Relaxed structures: Sr2ZrSnO6

In Sr2ZrSnO6, every Sr atom was replaced by Ca, Ba or Pb. Each began in the structure of Sr2ZrSnO6, and the atoms and the lattice relaxed within its symmetry.

Sr2ZrSnO6 (P4/mmm), unstable to distortion according to a learned potential, relaxed in PBEsol (GPAW):
{"group": "P4/mmm", "cell": {"a": 4.102, "c": 8.135}, "sites": [["O", "2e", 0, 0.5, 0.5], ["O", "2f", 0, 0.5, 0], ["O", "2g", 0, 0, 0.2526], ["Sn", "1b", 0, 0, 0.5], ["Sr", "2h", 0.5, 0.5, 0.2541], ["Zr", "1a", 0, 0, 0]]}

Ca2ZrSnO6 (P4/mmm), held on the lattice of Sr2ZrSnO6, relaxed in PBEsol (GPAW):
{"group": "P4/mmm", "cell": {"a": 4.102, "c": 8.135}, "sites": [["Ca", "2h", 0.5, 0.5, 0.2557], ["O", "2e", 0, 0.5, 0.5], ["O", "2f", 0, 0.5, 0], ["O", "2g", 0, 0, 0.253], ["Sn", "1b", 0, 0, 0.5], ["Zr", "1a", 0, 0, 0]]}
